Relaxed structures: Ba2TiTaO6

In Ba2TiTaO6, every Ti atom was replaced by Sc, Zr or Hf. Each began in the structure of Ba2TiTaO6, and the atoms and the lattice relaxed within its symmetry.

Ba2TiTaO6 (Fm-3m), relaxed in LDA (ABINIT):
{"group": "Fm-3m", "cell": {"a": 7.978}, "sites": [["Ba", "8c", 0.25, 0.25, 0.25], ["O", "24e", 0, 0, 0.2502], ["Ta", "4b", 0, 0, 0.5], ["Ti", "4a", 0, 0, 0]]}

Ba2TiTaO6 (Fm-3m), relaxed in mBEEF (VASP):
{"group": "Fm-3m", "cell": {"a": 8.109}, "sites": [["Ba", "8c", 0.25, 0.25, 0.25], ["O", "24e", 0, 0, 0.2514], ["Ta", "4b", 0, 0, 0.5], ["Ti", "4a", 0, 0, 0]]}

Ba2TiTaO6 (Fm-3m), relaxed in TPSS (VASP):
{"group": "Fm-3m", "cell": {"a": 8.12}, "sites": [["Ba", "8c", 0.25, 0.25, 0.25], ["O", "24e", 0, 0, 0.2503], ["Ta", "4b", 0, 0, 0.5], ["Ti", "4a", 0, 0, 0]]}

Ba2ScTaO6 (Fm-3m), relaxed in r2SCAN (VASP):
{"group": "Fm-3m", "cell": {"a": 8.248}, "sites": [["Ba", "8c", 0.25, 0.25, 0.25], ["O", "24e", 0, 0, 0.2574], ["Sc", "4a", 0, 0, 0], ["Ta", "4b", 0, 0, 0.5]]}

Ba2ScTaO6 (Fm-3m), relaxed in LDA (ABINIT):
{"group": "Fm-3m", "cell": {"a": 8.113}, "sites": [["Ba", "8c", 0.25, 0.25, 0.25], ["O", "24e", 0, 0, 0.2568], ["Sc", "4a", 0, 0, 0], ["Ta", "4b", 0, 0, 0.5]]}

Ba2ScTaO6 (Fm-3m), relaxed in mBEEF (VASP):
{"group": "Fm-3m", "cell": {"a": 8.265}, "sites": [["Ba", "8c", 0.25, 0.25, 0.25], ["O", "24e", 0, 0, 0.2586], ["Sc", "4a", 0, 0, 0], ["Ta", "4b", 0, 0, 0.5]]}

Ba2ScTaO6 (Fm-3m), relaxed in TPSS (VASP):
{"group": "Fm-3m", "cell": {"a": 8.261}, "sites": [["Ba", "8c", 0.25, 0.25, 0.25], ["O", "24e", 0, 0, 0.2568], ["Sc", "4a", 0, 0, 0], ["Ta", "4b", 0, 0, 0.5]]}

Ba2ZrTaO6 (Fm-3m), relaxed in LDA (ABINIT):
{"group": "Fm-3m", "cell": {"a": 8.18}, "sites": [["Ba", "8c", 0.25, 0.25, 0.25], ["O", "24e", 0, 0, 0.2562], ["Ta", "4b", 0, 0, 0.5], ["Zr", "4a", 0, 0, 0]]}

Ba2ZrTaO6 (Fm-3m), relaxed in mBEEF (VASP):
{"group": "Fm-3m", "cell": {"a": 8.299}, "sites": [["Ba", "8c", 0.25, 0.25, 0.25], ["O", "24e", 0, 0, 0.2562], ["Ta", "4b", 0, 0, 0.5], ["Zr", "4a", 0, 0, 0]]}

Ba2ZrTaO6 (Fm-3m), relaxed in TPSS (VASP):
{"group": "Fm-3m", "cell": {"a": 8.317}, "sites": [["Ba", "8c", 0.25, 0.25, 0.25], ["O", "24e", 0, 0, 0.2555], ["Ta", "4b", 0, 0, 0.5], ["Zr", "4a", 0, 0, 0]]}

Ba2HfTaO6 (Fm-3m), relaxed in LDA (ABINIT):
{"group": "Fm-3m", "cell": {"a": 8.134}, "sites": [["Ba", "8c", 0.25, 0.25, 0.25], ["Hf", "4a", 0, 0, 0], ["O", "24e", 0, 0, 0.2538], ["Ta", "4b", 0, 0, 0.5]]}

Ba2HfTaO6 (Fm-3m), relaxed in mBEEF (VASP):
{"group": "Fm-3m", "cell": {"a": 8.249}, "sites": [["Ba", "8c", 0.25, 0.25, 0.25], ["Hf", "4a", 0, 0, 0], ["O", "24e", 0, 0, 0.2537], ["Ta", "4b", 0, 0, 0.5]]}

Ba2HfTaO6 (Fm-3m), relaxed in TPSS (VASP):
{"group": "Fm-3m", "cell": {"a": 8.278}, "sites": [["Ba", "8c", 0.25, 0.25, 0.25], ["Hf", "4a", 0, 0, 0], ["O", "24e", 0, 0, 0.2535], ["Ta", "4b", 0, 0, 0.5]]}

Ba2ZrTaO6 (Fm-3m), held on the lattice of Ba2TiTaO6, relaxed in r2SCAN (VASP):
{"group": "Fm-3m", "cell": {"a": 8.108}, "sites": [["Ba", "8c", 0.25, 0.25, 0.25], ["O", "24e", 0, 0, 0.2551], ["Ta", "4b", 0, 0, 0.5], ["Zr", "4a", 0, 0, 0]]}

Ba2ZrTaO6 (Fm-3m), held on the lattice of Ba2TiTaO6, relaxed in PBEsol (VASP):
{"group": "Fm-3m", "cell": {"a": 8.055}, "sites": [["Ba", "8c", 0.25, 0.25, 0.25], ["O", "24e", 0, 0, 0.2548], ["Ta", "4b", 0, 0, 0.5], ["Zr", "4a", 0, 0, 0]]}

Ba2ZrTaO6 (Fm-3m), held on the lattice of Ba2TiTaO6, relaxed in LDA (ABINIT):
{"group": "Fm-3m", "cell": {"a": 7.978}, "sites": [["Ba", "8c", 0.25, 0.25, 0.25], ["O", "24e", 0, 0, 0.2554], ["Ta", "4b", 0, 0, 0.5], ["Zr", "4a", 0, 0, 0]]}

Ba2ZrTaO6 (Fm-3m), held on the lattice of Ba2TiTaO6, relaxed in mBEEF (VASP):
{"group": "Fm-3m", "cell": {"a": 8.109}, "sites": [["Ba", "8c", 0.25, 0.25, 0.25], ["O", "24e", 0, 0, 0.2554], ["Ta", "4b", 0, 0, 0.5], ["Zr", "4a", 0, 0, 0]]}

Ba2ZrTaO6 (Fm-3m), held on the lattice of Ba2TiTaO6, relaxed in TPSS (VASP):
{"group": "Fm-3m", "cell": {"a": 8.121}, "sites": [["Ba", "8c", 0.25, 0.25, 0.25], ["O", "24e", 0, 0, 0.2548], ["Ta", "4b", 0, 0, 0.5], ["Zr", "4a", 0, 0, 0]]}
